Relaxed structures: Sc3Rh4Zn

In Sc3Rh4Zn, one Sc atom in 12 (14-fold site) was replaced by Lu or Hf. All runs used one cell of 32 atoms, in which the atoms and the lattice relaxed.

Sc3Rh4Zn (R-3m), relaxed in r2SCAN+D3(BJ)-ATM:
{"group": "R-3m", "cell": {"a": 4.445, "c": 21.726}, "sites": [["Rh", "6c", 0, 0, 0.1241], ["Rh", "6c", 0, 0, 0.3758], ["Sc", "3a", 0, 0, 0], ["Sc", "6c", 0, 0, 0.2443], ["Zn", "3b", 0, 0, 0.5]]}

Sc3Rh4Zn (R-3m), relaxed in HSE06:
{"group": "R-3m", "cell": {"a": 4.458, "c": 21.791}, "sites": [["Rh", "6c", 0, 0, 0.1238], ["Rh", "6c", 0, 0, 0.3754], ["Sc", "3a", 0, 0, 0], ["Sc", "6c", 0, 0, 0.2444], ["Zn", "3b", 0, 0, 0.5]]}

Lu substituting for Sc (14-fold site) in Sc3Rh4Zn (R-3m), 1 in 12, relaxed in r2SCAN:
{"group": "R3m", "cell": {"a": 8.942, "c": 21.843}, "sites": [["Lu", "3a", 0, 0, 0.2442], ["Rh", "3a", 0, 0, 0.1215], ["Rh", "3a", 0, 0, 0.3767], ["Rh", "3a", 0, 0, 0.6243], ["Rh", "3a", 0, 0, 0.8758], ["Rh", "9b", 0.0001, 0.5001, 0.1242], ["Rh", "9b", 0.0005, 0.5003, 0.3759], ["Rh", "9b", 0.0034, 0.5017, 0.6248], ["Rh", "9b", 0.1697, 0.3393, 0.2088], ["Sc", "3a", 0, 0, 0.756], ["Sc", "3a", 0, 0, 0.9999], ["Sc", "9b", 0.1668, 0.3336, 0.0889], ["Sc", "9b", 0.167, 0.3339, 0.5777], ["Sc", "9b", 0.1677, 0.3355, 0.3338], ["Zn", "3a", 0, 0, 0.4998], ["Zn", "9b", 0.0012, 0.5006, 0.4997]]}

Lu substituting for Sc (14-fold site) in Sc3Rh4Zn (R-3m), 1 in 12, relaxed in PBEsol:
{"group": "R3m", "cell": {"a": 8.882, "c": 21.687}, "sites": [["Lu", "3a", 0, 0, 0.2444], ["Rh", "3a", 0, 0, 0.1214], ["Rh", "3a", 0, 0, 0.3767], ["Rh", "3a", 0, 0, 0.6244], ["Rh", "3a", 0, 0, 0.8758], ["Rh", "9b", 0.0001, 0.5, 0.1241], ["Rh", "9b", 0.0005, 0.5003, 0.3758], ["Rh", "9b", 0.0035, 0.5017, 0.6249], ["Rh", "9b", 0.1697, 0.3393, 0.2089], ["Sc", "3a", 0, 0, 0.7557], ["Sc", "3a", 0, 0, 0.9999], ["Sc", "9b", 0.1668, 0.3336, 0.0887], ["Sc", "9b", 0.167, 0.334, 0.5779], ["Sc", "9b", 0.1677, 0.3354, 0.3337], ["Zn", "3a", 0, 0, 0.4998], ["Zn", "9b", 0.001, 0.5005, 0.4998]]}

Lu substituting for Sc (14-fold site) in Sc3Rh4Zn (R-3m), 1 in 12, relaxed in r2SCAN+D3(BJ)-ATM:
{"group": "R3m", "cell": {"a": 8.916, "c": 21.78}, "sites": [["Lu", "3a", 0, 0, 0.2442], ["Rh", "3a", 0, 0, 0.1215], ["Rh", "3a", 0, 0, 0.3767], ["Rh", "3a", 0, 0, 0.6243], ["Rh", "3a", 0, 0, 0.8758], ["Rh", "9b", 0.0001, 0.5, 0.1242], ["Rh", "9b", 0.0005, 0.5003, 0.3759], ["Rh", "9b", 0.0034, 0.5017, 0.6248], ["Rh", "9b", 0.1696, 0.3393, 0.2088], ["Sc", "3a", 0, 0, 0.7559], ["Sc", "3a", 0, 0, 0.9999], ["Sc", "9b", 0.1668, 0.3336, 0.0889], ["Sc", "9b", 0.167, 0.334, 0.5777], ["Sc", "9b", 0.1677, 0.3354, 0.3338], ["Zn", "3a", 0, 0, 0.4998], ["Zn", "9b", 0.0011, 0.5006, 0.4997]]}

Lu substituting for Sc (14-fold site) in Sc3Rh4Zn (R-3m), 1 in 12, relaxed in HSE06:
{"group": "R3m", "cell": {"a": 8.946, "c": 21.853}, "sites": [["Lu", "3a", 0, 0, 0.2442], ["Rh", "3a", 0, 0, 0.1211], ["Rh", "3a", 0, 0, 0.3764], ["Rh", "3a", 0, 0, 0.6247], ["Rh", "3a", 0, 0, 0.8761], ["Rh", "9b", 0.0001, 0.5001, 0.1239], ["Rh", "9b", 0.0006, 0.5003, 0.3755], ["Rh", "9b", 0.0037, 0.5018, 0.6253], ["Rh", "9b", 0.1699, 0.3397, 0.2091], ["Sc", "3a", 0, 0, 0.7559], ["Sc", "3a", 0, 0, 0], ["Sc", "9b", 0.1668, 0.3337, 0.0888], ["Sc", "9b", 0.167, 0.334, 0.5778], ["Sc", "9b", 0.1679, 0.3358, 0.3338], ["Zn", "3a", 0, 0, 0.4999], ["Zn", "9b", 0.0015, 0.5008, 0.4996]]}

Hf substituting for Sc (14-fold site) in Sc3Rh4Zn (R-3m), 1 in 12, relaxed in r2SCAN:
{"group": "R3m", "cell": {"a": 8.925, "c": 21.803}, "sites": [["Hf", "3a", 0, 0, 0.2445], ["Rh", "3a", 0, 0, 0.124], ["Rh", "3a", 0, 0, 0.3744], ["Rh", "3a", 0, 0, 0.6241], ["Rh", "3a", 0, 0, 0.8765], ["Rh", "9b", 0.0006, 0.5003, 0.1242], ["Rh", "9b", 0.0012, 0.5006, 0.8761], ["Rh", "9b", 0.1671, 0.3342, 0.709], ["Rh", "9b", 0.1676, 0.3351, 0.9576], ["Sc", "3a", 0, 0, 0.7561], ["Sc", "3a", 0, 0, 0.9997], ["Sc", "9b", 0, 0.5, 0.2444], ["Sc", "9b", 0.1669, 0.3337, 0.0889], ["Sc", "9b", 0.1679, 0.3358, 0.3339], ["Zn", "3a", 0, 0, 0.4997], ["Zn", "9b", 0.0014, 0.5007, 0.4997]]}

Hf substituting for Sc (14-fold site) in Sc3Rh4Zn (R-3m), 1 in 12, relaxed in PBEsol:
{"group": "R3m", "cell": {"a": 8.865, "c": 21.655}, "sites": [["Hf", "3a", 0, 0, 0.2447], ["Rh", "3a", 0, 0, 0.1238], ["Rh", "3a", 0, 0, 0.3744], ["Rh", "3a", 0, 0, 0.6242], ["Rh", "3a", 0, 0, 0.8765], ["Rh", "9b", 0.0005, 0.5003, 0.1241], ["Rh", "9b", 0.0008, 0.5004, 0.8761], ["Rh", "9b", 0.1671, 0.3342, 0.7089], ["Rh", "9b", 0.1674, 0.3349, 0.9577], ["Sc", "3a", 0, 0, 0.7559], ["Sc", "3a", 0, 0, 0.9997], ["Sc", "9b", 0.1667, 0.3334, 0.5779], ["Sc", "9b", 0.1669, 0.3338, 0.0887], ["Sc", "9b", 0.1679, 0.3359, 0.3339], ["Zn", "3a", 0, 0, 0.4997], ["Zn", "9b", 0.0013, 0.5007, 0.4997]]}

Hf substituting for Sc (14-fold site) in Sc3Rh4Zn (R-3m), 1 in 12, relaxed in r2SCAN+D3(BJ)-ATM:
{"group": "R3m", "cell": {"a": 8.899, "c": 21.738}, "sites": [["Hf", "3a", 0, 0, 0.2445], ["Rh", "3a", 0, 0, 0.1239], ["Rh", "3a", 0, 0, 0.3745], ["Rh", "3a", 0, 0, 0.6241], ["Rh", "3a", 0, 0, 0.8764], ["Rh", "9b", 0.0006, 0.5003, 0.1242], ["Rh", "9b", 0.001, 0.5005, 0.8761], ["Rh", "9b", 0.1671, 0.3342, 0.709], ["Rh", "9b", 0.1675, 0.335, 0.9576], ["Sc", "3a", 0, 0, 0.7561], ["Sc", "3a", 0, 0, 0.9997], ["Sc", "9b", 0.1667, 0.3334, 0.5777], ["Sc", "9b", 0.1669, 0.3337, 0.0889], ["Sc", "9b", 0.1679, 0.3358, 0.3339], ["Zn", "3a", 0, 0, 0.4997], ["Zn", "9b", 0.0014, 0.5007, 0.4997]]}

Hf substituting for Sc (14-fold site) in Sc3Rh4Zn (R-3m), 1 in 12, relaxed in HSE06:
{"group": "R3m", "cell": {"a": 8.928, "c": 21.785}, "sites": [["Hf", "3a", 0, 0, 0.2445], ["Rh", "3a", 0, 0, 0.1238], ["Rh", "3a", 0, 0, 0.3742], ["Rh", "3a", 0, 0, 0.6245], ["Rh", "3a", 0, 0, 0.8767], ["Rh", "9b", 0.0006, 0.5003, 0.1239], ["Rh", "9b", 0.0013, 0.5006, 0.8764], ["Rh", "9b", 0.1671, 0.3342, 0.7087], ["Rh", "9b", 0.1676, 0.3352, 0.9579], ["Sc", "3a", 0, 0, 0.756], ["Sc", "3a", 0, 0, 0.9997], ["Sc", "9b", 0.1667, 0.3334, 0.5778], ["Sc", "9b", 0.1668, 0.3337, 0.0888], ["Sc", "9b", 0.1679, 0.3358, 0.3339], ["Zn", "3a", 0, 0, 0.4997], ["Zn", "9b", 0.0016, 0.5008, 0.4996]]}
